SnGeSi2O8 (P1)

SnGeSi2O8 was modelled from GeSiO4 (P21; itself made from SiO2 by substitution) by replacing 50% of the Ge by Sn in an ordered pattern.

Method
Structure relaxed by PBEsol in a DFT program. Relaxed separately: the machine-learned potential SevenNet-0.

Computing times, on virtual CPUs of a shared Intel Xeon (Granite Rapids) server
Method | k-points | One run
PBEsol | 5×5×4 | 3.3 min on 1 CPU
SevenNet-0 | n/a | under 1 s on 1 CPU
One run is the wall time to compute the 12-atom cell from scratch, at fixed geometry with those k-points, plus any analysis of its bands, orbitals and charges, which differs between methods.

Structure
data_SnGeSi2O8
_symmetry_space_group_name_H-M 'P1'
_symmetry_Int_Tables_number 1
_cell_length_a 5.037
_cell_length_b 5.038
_cell_length_c 7.305
_cell_angle_alpha 89.83
_cell_angle_beta 89.89
_cell_angle_gamma 89.72
loop_
_atom_site_label
_atom_site_fract_x
_atom_site_fract_y
_atom_site_fract_z
O1 0.6087 0.2111 0.8576
O2 0.9043 0.7442 0.3079
O3 0.5306 0.1557 0.3914
O4 0.0217 0.3828 0.0519
O5 0.9965 0.8835 0.9553
O6 0.0634 0.2507 0.6924
O7 0.3859 0.707 0.171
O8 0.4825 0.6816 0.5729
Si1 0.9277 0.1844 0.8905
Si2 0.0719 0.683 0.1214
Sn1 0.4356 0.3035 0.6292
Ge1 0.5712 0.8126 0.3584

Properties
Property | PBEsol | SevenNet-0
Band gap (eV) | 3.19 | n/a
Formation energy (eV/atom) | −2.167 | −2.170
Volume per atom (Å³) | 15.45 | 16.52
Bulk modulus (GPa) | 12 | 11
Harmonic-mean electron mass (m_e) | 0.618 | n/a
Shear modulus (GPa) | 21 | 21

In PBEsol the gap is direct; the valence edge is mainly O p; the conduction edge is mainly Sn s and O p.

Stability
At 0 K, PBEsol finds no imaginary vibration at the zone centre.